Relaxed structures: BN

In BN, every N atom was replaced by P or As. Each began in the structure of BN, and the atoms and the lattice relaxed within its symmetry.

BP (R3m), relaxed in r2SCAN+rVV10 (our DFT code):
{"group": "R3m", "cell": {"a": 3.202, "c": 11.116}, "sites": [["B", "3a", 0, 0, 0.9995], ["P", "3a", 0, 0, 0.6681]]}

BP (R3m), relaxed in rVV10 (our DFT code):
{"group": "R3m", "cell": {"a": 3.218, "c": 11.17}, "sites": [["B", "3a", 0, 0, 0.0008], ["P", "3a", 0, 0, 0.3317]]}

BP (R3m), relaxed in LDA (CP2K):
{"group": "R3m", "cell": {"a": 3.178, "c": 10.548}, "sites": [["B", "3a", 0, 0, 0.0025], ["P", "3a", 0, 0, 0.3299]]}

BAs (F-43m), relaxed in r2SCAN+rVV10 (our DFT code):
{"group": "F-43m", "cell": {"a": 4.775}, "sites": [["As", "4d", 0.25, 0.25, 0.75], ["B", "4a", 0, 0, 0]]}

BAs (F-43m), relaxed in rVV10 (our DFT code):
{"group": "F-43m", "cell": {"a": 4.834}, "sites": [["As", "4d", 0.25, 0.25, 0.75], ["B", "4b", 0, 0, 0.5]]}
